Relaxed structures: Pd2AuSe3

In Pd2AuSe3, one Au atom in 6 was replaced by Cu, Sb or Bi. All runs used one cell of 36 atoms, in which the atoms and the lattice relaxed.

Pd2AuSe3 (P-3m1), relaxed in HSE06:
{"group": "P-3m1", "cell": {"a": 7.382, "c": 5.104}, "sites": [["Au", "2d", "1/3", "2/3", 0.3663], ["Pd", "1a", 0, 0, 0], ["Pd", "3e", 0, 0.5, 0], ["Se", "6i", 0.1756, 0.3511, 0.7541]]}

Pd2AuSe3 (P-3m1), relaxed in HISS:
{"group": "P-3m1", "cell": {"a": 7.368, "c": 5.119}, "sites": [["Au", "2d", "1/3", "2/3", 0.3702], ["Pd", "1a", 0, 0, 0], ["Pd", "3e", 0, 0.5, 0], ["Se", "6i", 0.1753, 0.3505, 0.7569]]}

Cu substituting for Au in Pd2AuSe3 (P-3m1), 1 in 6, relaxed in r2SCAN:
{"group": "R3", "cell": {"a": 12.819, "c": 15.068}, "sites": [["Au", "3a", 0, 0, 0.118], ["Au", "3a", 0, 0, 0.4534], ["Au", "9b", 0.002, 0.3342, 0.214], ["Cu", "3a", 0, 0, 0.793], ["Pd", "9b", 0.0005, 0.6685, 0.9989], ["Pd", "9b", 0.0013, 0.1672, 0.3333], ["Pd", "9b", 0.1646, 0.0007, 0.6697], ["Pd", "9b", 0.1668, 0.4995, 0.6649], ["Se", "9b", 0.0003, 0.4895, 0.7511], ["Se", "9b", 0.0004, 0.8449, 0.9116], ["Se", "9b", 0.0006, 0.8433, 0.5838], ["Se", "9b", 0.158, 0.157, 0.2483], ["Se", "9b", 0.158, 0.3334, 0.7513], ["Se", "9b", 0.1604, 0.3335, 0.4182]]}

Cu substituting for Au in Pd2AuSe3 (P-3m1), 1 in 6, relaxed in PBEsol:
{"group": "R3", "cell": {"a": 12.672, "c": 14.759}, "sites": [["Au", "3a", 0, 0, 0.1171], ["Au", "3a", 0, 0, 0.4522], ["Au", "9b", 0.0028, 0.3356, 0.2154], ["Cu", "3a", 0, 0, 0.7896], ["Pd", "9b", 0.0005, 0.6691, 0.9989], ["Pd", "9b", 0.0014, 0.1675, 0.3333], ["Pd", "9b", 0.1637, 0.0006, 0.6702], ["Pd", "9b", 0.167, 0.4995, 0.665], ["Se", "9b", 0.0001, 0.4917, 0.4209], ["Se", "9b", 0.0005, 0.4903, 0.7534], ["Se", "9b", 0.0006, 0.8425, 0.5811], ["Se", "9b", 0.0006, 0.8449, 0.9087], ["Se", "9b", 0.1586, 0.1575, 0.2458], ["Se", "9b", 0.1612, 0.3339, 0.4208]]}

Cu substituting for Au in Pd2AuSe3 (P-3m1), 1 in 6, relaxed in HSE06:
{"group": "R3", "cell": {"a": 12.796, "c": 15.212}, "sites": [["Au", "3a", 0, 0, 0.4545], ["Au", "3a", 0, 0, 0.7898], ["Au", "9b", 0.0004, 0.3349, 0.211], ["Cu", "3a", 0, 0, 0.1282], ["Pd", "9b", 0.0003, 0.6686, 0.3324], ["Pd", "9b", 0.0018, 0.1671, 0.6668], ["Pd", "9b", 0.1661, 0.0015, 0.0019], ["Pd", "9b", 0.1664, 0.4995, 0.9986], ["Se", "9b", 0, 0.495, 0.4152], ["Se", "9b", 0.0001, 0.8435, 0.2489], ["Se", "9b", 0.0004, 0.4904, 0.7488], ["Se", "9b", 0.0014, 0.8435, 0.9191], ["Se", "9b", 0.1558, 0.3337, 0.4156], ["Se", "9b", 0.1582, 0.1567, 0.5842]]}

Cu substituting for Au in Pd2AuSe3 (P-3m1), 1 in 6, relaxed in HISS:
{"group": "R3", "cell": {"a": 12.764, "c": 15.28}, "sites": [["Au", "3a", 0, 0, 0.4558], ["Au", "3a", 0, 0, 0.7909], ["Au", "9b", 0.0009, 0.3352, 0.2096], ["Cu", "3a", 0, 0, 0.1302], ["Pd", "9b", 0.0001, 0.6683, 0.3325], ["Pd", "9b", 0.0017, 0.1669, 0.6668], ["Pd", "9b", 0.1662, 0.4995, 0.9988], ["Pd", "9b", 0.1663, 0.0016, 0.0015], ["Se", "9b", 0.0001, 0.4956, 0.4141], ["Se", "9b", 0.0005, 0.4905, 0.748], ["Se", "9b", 0.0014, 0.8432, 0.9196], ["Se", "9b", 0.1563, 0.3339, 0.4149], ["Se", "9b", 0.1574, 0.1572, 0.2502], ["Se", "9b", 0.1585, 0.1571, 0.5849]]}

Sb substituting for Au in Pd2AuSe3 (P-3m1), 1 in 6, relaxed in r2SCAN:
{"group": "R3", "cell": {"a": 12.86, "c": 15.204}, "sites": [["Au", "3a", 0, 0, 0.1184], ["Au", "3a", 0, 0, 0.453], ["Au", "9b", 0.0029, 0.3352, 0.8811], ["Pd", "9b", 0.0003, 0.1664, 0.3338], ["Pd", "9b", 0.0007, 0.6656, 0.0003], ["Pd", "9b", 0.164, 0.497, 0.3343], ["Pd", "9b", 0.1663, 0.4993, 0.6656], ["Sb", "3a", 0, 0, 0.7739], ["Se", "9b", 0.0001, 0.8418, 0.5818], ["Se", "9b", 0.0006, 0.8398, 0.9169], ["Se", "9b", 0.0022, 0.4933, 0.0857], ["Se", "9b", 0.1563, 0.3336, 0.085], ["Se", "9b", 0.1576, 0.157, 0.2492], ["Se", "9b", 0.1602, 0.3349, 0.7511]]}

Sb substituting for Au in Pd2AuSe3 (P-3m1), 1 in 6, relaxed in PBEsol:
{"group": "R3", "cell": {"a": 12.726, "c": 14.9}, "sites": [["Au", "3a", 0, 0, 0.4509], ["Au", "3a", 0, 0, 0.7853], ["Au", "9b", 0.0036, 0.3348, 0.2151], ["Pd", "9b", 0.0006, 0.6652, 0.3338], ["Pd", "9b", 0.1629, 0.496, 0.6672], ["Pd", "9b", 0.1662, 0.0002, 0.667], ["Pd", "9b", 0.1666, 0.4999, 0.9991], ["Sb", "3a", 0, 0, 0.1056], ["Se", "9b", 0.0003, 0.838, 0.2489], ["Se", "9b", 0.0027, 0.4934, 0.4216], ["Se", "9b", 0.1576, 0.3337, 0.4205], ["Se", "9b", 0.1577, 0.1576, 0.5801], ["Se", "9b", 0.1586, 0.1586, 0.9128], ["Se", "9b", 0.1608, 0.3354, 0.0868]]}

Sb substituting for Au in Pd2AuSe3 (P-3m1), 1 in 6, relaxed in HSE06:
{"group": "R3", "cell": {"a": 12.821, "c": 15.27}, "sites": [["Au", "3a", 0, 0, 0.121], ["Au", "3a", 0, 0, 0.4564], ["Au", "9b", 0.0004, 0.3305, 0.2115], ["Pd", "9b", 0.0008, 0.6683, 0.3335], ["Pd", "9b", 0.0012, 0.1669, 0.3341], ["Pd", "9b", 0.1651, 0.4976, 0.335], ["Pd", "9b", 0.1663, 0.4986, 0.6647], ["Sb", "3a", 0, 0, 0.7781], ["Se", "9b", 0.0001, 0.4877, 0.75], ["Se", "9b", 0.0007, 0.8427, 0.5841], ["Se", "9b", 0.0012, 0.8407, 0.9175], ["Se", "9b", 0.0016, 0.4947, 0.0838], ["Se", "9b", 0.1578, 0.1563, 0.2515], ["Se", "9b", 0.1599, 0.3345, 0.7492]]}

Sb substituting for Au in Pd2AuSe3 (P-3m1), 1 in 6, relaxed in HISS:
{"group": "R3", "cell": {"a": 12.845, "c": 15.255}, "sites": [["Au", "3a", 0, 0, 0.4562], ["Au", "3a", 0, 0, 0.7923], ["Au", "9b", 0.0018, 0.3374, 0.21], ["Pd", "9b", 0.001, 0.6654, 0.3319], ["Pd", "9b", 0.0032, 0.1685, 0.6685], ["Pd", "9b", 0.1669, 0.0008, 0.0012], ["Pd", "9b", 0.1671, 0.4962, 0.998], ["Sb", "3a", 0, 0, 0.1203], ["Se", "9b", 0.0009, 0.8442, 0.9169], ["Se", "9b", 0.0013, 0.4814, 0.0847], ["Se", "9b", 0.0015, 0.497, 0.7462], ["Se", "9b", 0.0042, 0.8441, 0.2513], ["Se", "9b", 0.1584, 0.1548, 0.587], ["Se", "9b", 0.1637, 0.3344, 0.7481]]}

Bi substituting for Au in Pd2AuSe3 (P-3m1), 1 in 6, relaxed in r2SCAN:
{"group": "R3", "cell": {"a": 12.875, "c": 15.296}, "sites": [["Au", "3a", 0, 0, 0.4529], ["Au", "3a", 0, 0, 0.7864], ["Au", "9b", 0.0059, 0.3352, 0.2134], ["Bi", "3a", 0, 0, 0.1088], ["Pd", "9b", 0.0003, 0.1679, 0.3339], ["Pd", "9b", 0.0005, 0.6647, 0.334], ["Pd", "9b", 0.1619, 0.4946, 0.6645], ["Pd", "9b", 0.1659, 0.0001, 0.6671], ["Se", "9b", 0.0004, 0.8421, 0.9145], ["Se", "9b", 0.0017, 0.4932, 0.4172], ["Se", "9b", 0.1568, 0.3346, 0.4189], ["Se", "9b", 0.1572, 0.157, 0.5829], ["Se", "9b", 0.1582, 0.3333, 0.0841], ["Se", "9b", 0.1615, 0.1614, 0.2533]]}

Bi substituting for Au in Pd2AuSe3 (P-3m1), 1 in 6, relaxed in PBEsol:
{"group": "R3", "cell": {"a": 12.74, "c": 14.991}, "sites": [["Au", "3a", 0, 0, 0.4518], ["Au", "3a", 0, 0, 0.7852], ["Au", "9b", 0.0063, 0.3344, 0.2142], ["Bi", "3a", 0, 0, 0.1072], ["Pd", "9b", 0.0005, 0.664, 0.3343], ["Pd", "9b", 0.0006, 0.1675, 0.334], ["Pd", "9b", 0.1604, 0.4937, 0.6642], ["Pd", "9b", 0.1663, 0.0009, 0.6669], ["Se", "9b", 0.0007, 0.843, 0.5804], ["Se", "9b", 0.0024, 0.4925, 0.42], ["Se", "9b", 0.1583, 0.3345, 0.4208], ["Se", "9b", 0.1586, 0.1584, 0.9123], ["Se", "9b", 0.1597, 0.3342, 0.0862], ["Se", "9b", 0.1636, 0.1633, 0.252]]}

Bi substituting for Au in Pd2AuSe3 (P-3m1), 1 in 6, relaxed in HSE06:
{"group": "R3", "cell": {"a": 12.842, "c": 15.358}, "sites": [["Au", "3a", 0, 0, 0.1224], ["Au", "3a", 0, 0, 0.4566], ["Au", "9b", 0.0062, 0.3368, 0.8772], ["Bi", "3a", 0, 0, 0.7792], ["Pd", "9b", 0.0006, 0.6652, 0.0004], ["Pd", "9b", 0.0011, 0.1664, 0.3342], ["Pd", "9b", 0.1631, 0.4952, 0.3318], ["Pd", "9b", 0.1654, 0.4984, 0.6664], ["Se", "9b", 0.0005, 0.4916, 0.4155], ["Se", "9b", 0.0006, 0.8395, 0.9209], ["Se", "9b", 0.0012, 0.8429, 0.5833], ["Se", "9b", 0.0012, 0.4947, 0.082], ["Se", "9b", 0.1548, 0.3344, 0.0838], ["Se", "9b", 0.1574, 0.156, 0.2518]]}

Bi substituting for Au in Pd2AuSe3 (P-3m1), 1 in 6, relaxed in HISS:
{"group": "R3", "cell": {"a": 12.868, "c": 15.352}, "sites": [["Au", "3a", 0, 0, 0.4571], ["Au", "3a", 0, 0, 0.7927], ["Au", "9b", 0.006, 0.3385, 0.2094], ["Bi", "3a", 0, 0, 0.1187], ["Pd", "9b", 0.001, 0.6653, 0.3318], ["Pd", "9b", 0.0042, 0.1689, 0.6693], ["Pd", "9b", 0.1661, 0.4982, 0.6645], ["Pd", "9b", 0.1665, 0.4951, 0.9996], ["Se", "9b", 0.0006, 0.4781, 0.0863], ["Se", "9b", 0.0013, 0.8447, 0.9154], ["Se", "9b", 0.0039, 0.4986, 0.745], ["Se", "9b", 0.0048, 0.8431, 0.2548], ["Se", "9b", 0.1586, 0.1539, 0.588], ["Se", "9b", 0.1659, 0.3359, 0.7463]]}
